Relaxed structures: Sc4InN5

Biaxial strain was applied to Sc4InN5 in the (001) plane. Positive strain is tensile. The atoms and the rest of the lattice relaxed, so that the only stress is the imposed one.

Sc4InN5 (I4/m), -1% biaxial strain in the (001) plane, relaxed in r2SCAN (VASP):
{"group": "I4/m", "cell": {"a": 7.116, "c": 4.566}, "sites": [["In", "2b", 0, 0, 0.5], ["N", "2a", 0, 0, 0], ["N", "8h", 0.1054, 0.6917, 0.5], ["Sc", "8h", 0.1003, 0.6998, 0]]}

Sc4InN5 (I4/m), -1% biaxial strain in the (001) plane, relaxed in PBEsol (Quantum ESPRESSO):
{"group": "I4/m", "cell": {"a": 7.059, "c": 4.525}, "sites": [["In", "2b", 0, 0, 0.5], ["N", "2a", 0, 0, 0], ["N", "8h", 0.1064, 0.6902, 0.5], ["Sc", "8h", 0.1003, 0.6998, 0]]}

Sc4InN5 (I4/m), +1% biaxial strain in the (001) plane, relaxed in r2SCAN (VASP):
{"group": "I4/m", "cell": {"a": 7.259, "c": 4.507}, "sites": [["In", "2b", 0, 0, 0.5], ["N", "2a", 0, 0, 0], ["N", "8h", 0.1061, 0.6911, 0.5], ["Sc", "8h", 0.1, 0.6997, 0]]}

Sc4InN5 (I4/m), +1% biaxial strain in the (001) plane, relaxed in PBEsol (Quantum ESPRESSO):
{"group": "I4/m", "cell": {"a": 7.202, "c": 4.468}, "sites": [["In", "2b", 0, 0, 0.5], ["N", "2a", 0, 0, 0], ["N", "8h", 0.1073, 0.6894, 0.5], ["Sc", "8h", 0.1, 0.6997, 0]]}

Sc4InN5 (I4/m), +2% biaxial strain in the (001) plane, relaxed in r2SCAN (VASP):
{"group": "I4/m", "cell": {"a": 7.331, "c": 4.479}, "sites": [["In", "2b", 0, 0, 0.5], ["N", "2a", 0, 0, 0], ["N", "8h", 0.1065, 0.6907, 0.5], ["Sc", "8h", 0.0999, 0.6997, 0]]}

Sc4InN5 (I4/m), +2% biaxial strain in the (001) plane, relaxed in PBEsol (Quantum ESPRESSO):
{"group": "I4/m", "cell": {"a": 7.273, "c": 4.441}, "sites": [["In", "2b", 0, 0, 0.5], ["N", "2a", 0, 0, 0], ["N", "8h", 0.1078, 0.689, 0.5], ["Sc", "8h", 0.0998, 0.6997, 0]]}

Sc4InN5 (I4/m), +2% biaxial strain in the (001) plane, other dimensions held, relaxed in r2SCAN (VASP):
{"group": "I4/m", "cell": {"a": 7.331, "c": 4.536}, "sites": [["In", "2b", 0, 0, 0.5], ["N", "2a", 0, 0, 0], ["N", "8h", 0.1062, 0.6909, 0.5], ["Sc", "8h", 0.0998, 0.6997, 0]]}

Sc4InN5 (I4/m), +2% biaxial strain in the (001) plane, other dimensions held, relaxed in PBEsol (Quantum ESPRESSO):
{"group": "I4/m", "cell": {"a": 7.273, "c": 4.496}, "sites": [["In", "2b", 0, 0, 0.5], ["N", "2a", 0, 0, 0], ["N", "8h", 0.1075, 0.6892, 0.5], ["Sc", "8h", 0.0998, 0.6997, 0]]}
